Relaxed structures: VPdGe

In VPdGe, every V atom was replaced by Nb, Mo, Hf or Ta. Each began in the structure of VPdGe, and the atoms and the lattice relaxed within its symmetry.

VPdGe (P4/nmm), unstable to distortion according to a learned potential, relaxed in PBEsol (VASP):
{"group": "P4/nmm", "origin": 2, "cell": {"a": 3.65, "c": 6.557}, "sites": [["Ge", "2c", 0.25, 0.25, 0.7085], ["Pd", "2c", 0.25, 0.25, 0.3187], ["V", "2a", 0.25, 0.75, 0]]}

MoPdGe (P4/nmm), unstable to distortion according to a learned potential, relaxed in r2SCAN (VASP):
{"group": "P4/nmm", "origin": 2, "cell": {"a": 3.777, "c": 6.681}, "sites": [["Ge", "2c", 0.25, 0.25, 0.6978], ["Mo", "2a", 0.25, 0.75, 0], ["Pd", "2c", 0.25, 0.25, 0.3169]]}

MoPdGe (P4/nmm), unstable to distortion according to a learned potential, relaxed in PBEsol (VASP):
{"group": "P4/nmm", "origin": 2, "cell": {"a": 3.754, "c": 6.635}, "sites": [["Ge", "2c", 0.25, 0.25, 0.6939], ["Mo", "2a", 0.25, 0.75, 0], ["Pd", "2c", 0.25, 0.25, 0.3129]]}

HfPdGe (P4/nmm), unstable to distortion according to a learned potential, relaxed in PBEsol (VASP):
{"group": "P4/nmm", "origin": 2, "cell": {"a": 3.975, "c": 6.679}, "sites": [["Ge", "2c", 0.25, 0.25, 0.6849], ["Hf", "2a", 0.25, 0.75, 0], ["Pd", "2c", 0.25, 0.25, 0.3103]]}

NbPdGe (P4/nmm), held on the lattice of VPdGe, relaxed in r2SCAN (VASP):
{"group": "P4/nmm", "origin": 2, "cell": {"a": 3.669, "c": 6.62}, "sites": [["Ge", "2c", 0.25, 0.25, 0.6899], ["Nb", "2a", 0.25, 0.75, 0], ["Pd", "2c", 0.25, 0.25, 0.3235]]}

NbPdGe (P4/nmm), held on the lattice of VPdGe, relaxed in PBEsol (VASP):
{"group": "P4/nmm", "origin": 2, "cell": {"a": 3.649, "c": 6.557}, "sites": [["Ge", "2c", 0.25, 0.25, 0.6883], ["Nb", "2a", 0.25, 0.75, 0], ["Pd", "2c", 0.25, 0.25, 0.3213]]}
